Computed properties of Cs2Au2I3Cl3 (Fmm2)

The starting structure is that of CsAuI3 (I4/mmm), with half of the I replaced by Cl in one ordered arrangement.

Method
Structure relaxed by PBE in the program VASP. Also run on that structure: the hybrid PBE0@PBE (GPAW). Relaxed separately: the machine-learned potential PET-OMAD-S+D3(BJ).

Computing times, on virtual CPUs of a shared server
Method | k-points | One run
PBE (VASP) | 4×4×4 | not given
SCAN (VASP) | 4×4×4 | not given
PBE0@PBE (GPAW) | 2×2×2 | 94 s on 4 CPUs
PET-OMAD-S+D3(BJ) | n/a | under 1 s on 1 CPU
One run is the wall time to compute the 10-atom cell from scratch, at fixed geometry with those k-points, plus any analysis of its bands, orbitals and charges, which differs between methods.

A machine-learned potential finds that this structure, once disturbed, distorts and gains at least 10 meV per atom. Spin-orbit coupling is left out of the properties listed below, though the crystal holds I. The formation energy's elemental references include the I2 molecule. In PBE, the conduction edge lies off the points of symmetry and was only roughly located, which at times puts the electron mass 10% or more off.

Structure
{"space_group": "Fmm2 (No. 42)", "abc_angstrom": [11.472, 12.3, 11.333], "angles": [90, 90, 90], "sites": [["Cl", "4a", 0, 0, 0.2236], ["Cl", "8d", 0.2034, 0, 0.0088], ["I", "4a", 0, 0, 0.7736], ["I", "8c", 0, 0.2111, 0.4946], ["Cs", "8b", 0.25, 0.25, 0.2415], ["Au", "4a", 0, 0, 0.5026], ["Au", "4a", 0, 0, 0.0105]]}

Properties
Band gap (eV): PBE gives 1.06, PBE0@PBE gives 2.30
Formation energy (eV/atom): PBE gives −0.955, PET-OMAD-S+D3(BJ) gives −1.058
Volume per atom (Å³): PBE gives 39.98, PET-OMAD-S+D3(BJ) gives 32.18
Harmonic-mean electron mass (m_e): PBE gives 0.405

In PBE the gap is nearly direct; the valence edge is mainly I p; the conduction edge is mainly Au d, Cl p and I p. Local-orbital PBE in the program SIESTA has no result, as its relaxation didn't settle in 14 steps.

Stability
At 0 K, PET-OMAD-S+D3(BJ) finds a vibration that is very soft or unstable.